Relaxed structures: Sc3RhGa3Si2

Films of Sc3RhGa3Si2 with (10-10) faces were cut to different thicknesses. Each has the bulk's composition, and bare surfaces. Indices refer to the conventional cell of the ordered crystal (P-62m). The in-plane lattice was held at the bulk's, and all atoms relaxed.

Sc3RhGa3Si2 (P-62m), relaxed in PBEsol:
{"group": "P-62m", "cell": {"a": 6.537, "c": 3.996}, "sites": [["Ga", "3g", 0, 0.7545, 0.5], ["Rh", "1a", 0, 0, 0], ["Sc", "3f", 0, 0.4175, 0], ["Si", "2d", "1/3", "2/3", 0.5]]}

The (10-10) surface of Sc3RhGa3Si2 (P-62m), 5.7 Å film, relaxed in r2SCAN:
9
Lattice="4.0354 0 0 0 6.5691 0 0 0 17.7271" pbc="T T F"
Sc 0 4.676 6.643
Si 2.018 6.514 6.86
Ga 2.018 2.433 7.482
Sc 0 0.568 8.864
Rh 0 3.314 8.864
Ga 2.018 5.003 8.864
Ga 2.018 2.433 10.246
Si 2.018 6.514 10.867
Sc 0 4.676 11.084

The (10-10) surface of Sc3RhGa3Si2 (P-62m), 5.7 Å film, relaxed in PBEsol:
9
Lattice="3.9958 0 0 0 6.5367 0 0 0 17.7271" pbc="T T F"
Sc 0 4.651 6.648
Si 1.998 6.482 6.866
Ga 1.998 2.421 7.48
Sc 0 0.564 8.864
Rh 0 3.3 8.864
Ga 1.998 4.978 8.864
Ga 1.998 2.421 10.247
Si 1.998 6.482 10.861
Sc 0 4.651 11.079

The (10-10) surface of Sc3RhGa3Si2 (P-62m), 11.3 Å film, relaxed in r2SCAN:
18
Lattice="4.0354 0 0 0 6.5691 0 0 0 23.388" pbc="T T F"
Sc 0 4.619 6.658
Si 2.018 6.494 6.888
Ga 2.018 2.466 7.392
Sc 0 0.557 8.744
Rh 0 3.302 8.925
Ga 2.018 4.936 8.869
Ga 2.018 2.483 10.212
Si 2.018 0.012 10.762
Sc 0 4.693 11.255
Sc 0 1.408 12.133
Si 2.018 3.296 12.626
Ga 2.018 5.767 13.176
Rh 0 0.018 14.463
Ga 2.018 1.652 14.519
Sc 0 3.841 14.644
Ga 2.018 5.75 15.996
Si 2.018 3.21 16.5
Sc 0 1.334 16.73

The (10-10) surface of Sc3RhGa3Si2 (P-62m), 11.3 Å film, relaxed in PBEsol:
18
Lattice="3.9958 0 0 0 6.5367 0 0 0 23.388" pbc="T T F"
Sc 0 4.603 6.682
Si 1.998 6.463 6.912
Ga 1.998 2.451 7.418
Sc 0 0.549 8.774
Rh 0 3.286 8.933
Ga 1.998 4.911 8.883
Ga 1.998 2.469 10.227
Si 1.998 0.012 10.764
Sc 0 4.671 11.259
Sc 0 1.403 12.129
Si 1.998 3.28 12.624
Ga 1.998 5.737 13.161
Rh 0 0.018 14.455
Ga 1.998 1.643 14.505
Sc 0 3.817 14.614
Ga 1.998 5.719 15.97
Si 1.998 3.195 16.476
Sc 0 1.335 16.706

The (10-10) surface of Sc3RhGa3Si2 (P-62m), 17.0 Å film, relaxed in r2SCAN:
27
Lattice="4.0354 0 0 0 6.5691 0 0 0 29.0489" pbc="T T F"
Sc 0 4.592 6.634
Si 2.018 6.475 6.858
Ga 2.018 2.456 7.357
Sc 0 0.551 8.716
Ga 2.018 4.927 8.845
Rh 0 3.288 8.912
Ga 2.018 2.474 10.18
Si 2.018 0.011 10.73
Sc 0 4.673 11.213
Sc 0 1.402 12.117
Si 2.018 3.3 12.623
Ga 2.018 5.794 13.123
Rh 0 0.032 14.524
Ga 2.018 1.633 14.524
Sc 0 3.844 14.524
Ga 2.018 5.794 15.926
Si 2.018 3.3 16.426
Sc 0 1.402 16.932
Sc 0 4.673 17.836
Si 2.018 0.011 18.319
Ga 2.018 2.474 18.869
Rh 0 3.288 20.136
Ga 2.018 4.927 20.204
Sc 0 0.551 20.333
Ga 2.018 2.456 21.692
Si 2.018 6.475 22.191
Sc 0 4.592 22.415

The (10-10) surface of Sc3RhGa3Si2 (P-62m), 17.0 Å film, relaxed in PBEsol:
27
Lattice="3.9958 0 0 0 6.5367 0 0 0 29.0489" pbc="T T F"
Sc 0 4.58 6.675
Si 1.998 6.447 6.898
Ga 1.998 2.442 7.4
Sc 0 0.542 8.768
Rh 0 3.274 8.935
Ga 1.998 4.904 8.874
Ga 1.998 2.46 10.214
Si 1.998 0.01 10.748
Sc 0 4.651 11.238
Sc 0 1.394 12.135
Si 1.998 3.283 12.633
Ga 1.998 5.763 13.129
Rh 0 0.028 14.524
Ga 1.998 1.626 14.524
Sc 0 3.823 14.524
Ga 1.998 5.763 15.919
Si 1.998 3.283 16.416
Sc 0 1.394 16.914
Sc 0 4.651 17.811
Si 1.998 0.01 18.3
Ga 1.998 2.46 18.835
Rh 0 3.274 20.114
Ga 1.998 4.904 20.174
Sc 0 0.542 20.281
Ga 1.998 2.442 21.649
Si 1.998 6.447 22.151
Sc 0 4.58 22.373

The (10-10) surface of Sc3RhGa3Si2 (P-62m), 22.6 Å film, relaxed in r2SCAN:
36
Lattice="4.0354 0 0 0 6.5691 0 0 0 34.7098" pbc="T T F"
Sc 0 4.587 6.623
Si 2.018 6.47 6.849
Ga 2.018 2.449 7.344
Sc 0 0.546 8.701
Ga 2.018 4.918 8.833
Rh 0 3.279 8.898
Ga 2.018 2.467 10.167
Si 2.018 0.003 10.719
Sc 0 4.668 11.195
Sc 0 1.397 12.102
Si 2.018 3.294 12.608
Ga 2.018 5.784 13.107
Rh 0 0.023 14.515
Ga 2.018 1.63 14.503
Sc 0 3.842 14.51
Ga 2.018 5.787 15.902
Si 2.018 3.304 16.405
Sc 0 1.391 16.889
Sc 0 4.675 17.82
Si 2.018 0.02 18.305
Ga 2.018 2.502 18.808
Sc 0 0.557 20.2
Rh 0 3.308 20.195
Ga 2.018 4.914 20.207
Ga 2.018 2.499 21.602
Si 2.018 0.009 22.102
Sc 0 4.681 22.608
Sc 0 1.384 23.514
Si 2.018 3.288 23.991
Ga 2.018 5.751 24.543
Rh 0 6.563 25.812
Ga 2.018 1.634 25.877
Sc 0 3.83 26.008
Ga 2.018 5.734 27.366
Si 2.018 3.186 27.861
Sc 0 1.302 28.086

The (10-10) surface of Sc3RhGa3Si2 (P-62m), 22.6 Å film, relaxed in PBEsol:
36
Lattice="3.9958 0 0 0 6.5367 0 0 0 34.7098" pbc="T T F"
Sc 0 4.578 6.677
Si 1.998 6.444 6.901
Ga 1.998 2.437 7.401
Sc 0 0.539 8.767
Rh 0 3.267 8.934
Ga 1.998 4.897 8.876
Ga 1.998 2.454 10.215
Si 1.998 0.004 10.751
Sc 0 4.647 11.235
Sc 0 1.39 12.135
Si 1.998 3.277 12.631
Ga 1.998 5.753 13.128
Rh 0 0.019 14.528
Ga 1.998 1.621 14.518
Sc 0 3.819 14.525
Ga 1.998 5.752 15.912
Si 1.998 3.284 16.41
Sc 0 1.38 16.892
Sc 0 4.648 17.817
Si 1.998 0.015 18.3
Ga 1.998 2.484 18.797
Sc 0 0.55 20.185
Rh 0 3.287 20.181
Ga 1.998 4.889 20.192
Ga 1.998 2.484 21.581
Si 1.998 0.008 22.079
Sc 0 4.658 22.575
Sc 0 1.379 23.475
Si 1.998 3.272 23.959
Ga 1.998 5.723 24.495
Ga 1.998 1.629 25.834
Rh 0 6.535 25.776
Sc 0 3.807 25.942
Ga 1.998 5.705 27.308
Si 1.998 3.176 27.808
Sc 0 1.31 28.033
